Ir2Ag2AlAs (P4mm)

This crystal was built from Ir2Pd2AlAs (P4mm; itself made from PdNiGe by substitution) by replacing Pd by Ag.

PBEsol: plane-wave DFT (Quantum ESPRESSO), gave the structure
PET-MAD-S 1.6: machine-learned potential, relaxed for itself
LAK: meta-GGA DFT (VASP), relaxed for itself
PBE: plane-wave DFT (VASP), relaxed for itself

Computing times, on virtual CPUs of a shared server
Method | k-points | One run
PBEsol (Quantum ESPRESSO) | 9×9×6 | 2.6 min on 2 CPUs
PBE (VASP) | 9×9×6 | not given
LAK (VASP) | 9×9×6 | not given
PET-MAD-S 1.6 | n/a | under 1 s on 1 CPU
One run is the wall time to compute the 6-atom cell from scratch, at fixed geometry with those k-points, plus any analysis of its bands, orbitals and charges, which differs between methods.

A machine-learned potential finds that this structure, once disturbed, distorts and gains at least 8 meV per atom. The density of states is a broadened average over interpolated bands, and can be 20% or more from the value at the Fermi level itself. The orbitals' densities at the program's own Fermi level add up to more than the PBEsol density of states. Two such values in three are over 10% too low, and some by half.

The crystal is tetragonal (P4mm). Its primitive cell in POSCAR format:
Ir2Ag2AlAs
1.0
4.0045 0 0
0 4.0045 0
0 0 6.1933
Al As Ag Ir
1 1 2 2
Direct
0.5 0.5 0.2374
0 0 0.771
0.5 0.5 0.6431
0 0 0.3492
0.5 0 0.9996
0 0.5 0.9996

At 0 K, PET-MAD-S 1.6 finds almost no stiffness against one strain.

Method | Formation energy (eV/atom) | Volume per atom (Å³) | Density of states at E_F (states/eV per atom)
PBEsol | −0.153 | 16.55 | 0.20
PET-MAD-S 1.6 | −0.197 | 16.96 | n/a
LAK | −0.260 | 17.99 | 0.15
PBE | −0.188 | 17.36 | 0.18

It has no band gap in PBEsol.